Relaxed structures: La10CuAu

In La10CuAu, every La atom was replaced by Sc, Y or Lu. Each began in the structure of La10CuAu, and the atoms and the lattice relaxed within its symmetry.

Sc10CuAu (I4/mmm), spin-polarized, relaxed in PBEsol (doubtful: two programs disagree under PBEsol):
{"group": "I4/mmm", "cell": {"a": 4.6, "c": 24.782}, "sites": [["Au", "2a", 0, 0, 0], ["Cu", "2b", 0, 0, 0.5], ["Sc", "4d", 0, 0.5, 0.25], ["Sc", "4e", 0, 0, 0.1596], ["Sc", "4e", 0, 0, 0.341], ["Sc", "8g", 0, 0.5, 0.0671]]}

Sc10CuAu (I4/mmm), spin-polarized, relaxed in HSE06:
{"group": "I4/mmm", "cell": {"a": 4.694, "c": 25.319}, "sites": [["Au", "2a", 0, 0, 0], ["Cu", "2b", 0, 0, 0.5], ["Sc", "4d", 0, 0.5, 0.25], ["Sc", "4e", 0, 0, 0.1578], ["Sc", "4e", 0, 0, 0.3427], ["Sc", "8g", 0, 0.5, 0.066]]}

Y10CuAu (I4/mmm), relaxed in PBEsol (doubtful: two programs disagree under PBEsol):
{"group": "I4/mmm", "cell": {"a": 4.944, "c": 27.391}, "sites": [["Au", "2a", 0, 0, 0], ["Cu", "2b", 0, 0, 0.5], ["Y", "4d", 0, 0.5, 0.25], ["Y", "4e", 0, 0, 0.1595], ["Y", "4e", 0, 0, 0.3411], ["Y", "8g", 0, 0.5, 0.0634]]}

Y10CuAu (I4/mmm), relaxed in HSE06:
{"group": "I4/mmm", "cell": {"a": 5.017, "c": 28.868}, "sites": [["Au", "2a", 0, 0, 0], ["Cu", "2b", 0, 0, 0.5], ["Y", "4d", 0, 0.5, 0.25], ["Y", "4e", 0, 0, 0.1592], ["Y", "4e", 0, 0, 0.3413], ["Y", "8g", 0, 0.5, 0.0607]]}

Lu10CuAu (I4/mmm), relaxed in PBEsol:
{"group": "I4/mmm", "cell": {"a": 4.763, "c": 26.469}, "sites": [["Au", "2a", 0, 0, 0], ["Cu", "2b", 0, 0, 0.5], ["Lu", "4d", 0, 0.5, 0.25], ["Lu", "4e", 0, 0, 0.161], ["Lu", "4e", 0, 0, 0.3395], ["Lu", "8g", 0, 0.5, 0.0658]]}

Lu10CuAu (I4/mmm), relaxed in HSE06:
{"group": "I4/mmm", "cell": {"a": 4.898, "c": 27.886}, "sites": [["Au", "2a", 0, 0, 0], ["Cu", "2b", 0, 0, 0.5], ["Lu", "4d", 0, 0.5, 0.25], ["Lu", "4e", 0, 0, 0.1599], ["Lu", "4e", 0, 0, 0.3406], ["Lu", "8g", 0, 0.5, 0.0623]]}

Y10CuAu (I4/mmm), held on the lattice of La10CuAu, relaxed in r2SCAN:
{"group": "I4/mmm", "cell": {"a": 5.32, "c": 27.88}, "sites": [["Au", "2a", 0, 0, 0], ["Cu", "2b", 0, 0, 0.5], ["Y", "4d", 0, 0.5, 0.25], ["Y", "4e", 0, 0, 0.1581], ["Y", "4e", 0, 0, 0.3424], ["Y", "8g", 0, 0.5, 0.0598]]}

Y10CuAu (I4/mmm), held on the lattice of La10CuAu, relaxed in PBEsol:
{"group": "I4/mmm", "cell": {"a": 5.202, "c": 27.007}, "sites": [["Au", "2a", 0, 0, 0], ["Cu", "2b", 0, 0, 0.5], ["Y", "4d", 0, 0.5, 0.25], ["Y", "4e", 0, 0, 0.158], ["Y", "4e", 0, 0, 0.3423], ["Y", "8g", 0, 0.5, 0.0617]]}

Y10CuAu (I4/mmm), held on the lattice of La10CuAu, relaxed in HSE06:
{"group": "I4/mmm", "cell": {"a": 5.361, "c": 28.801}, "sites": [["Au", "2a", 0, 0, 0], ["Cu", "2b", 0, 0, 0.5], ["Y", "4d", 0, 0.5, 0.25], ["Y", "4e", 0, 0, 0.1601], ["Y", "4e", 0, 0, 0.3405], ["Y", "8g", 0, 0.5, 0.0594]]}
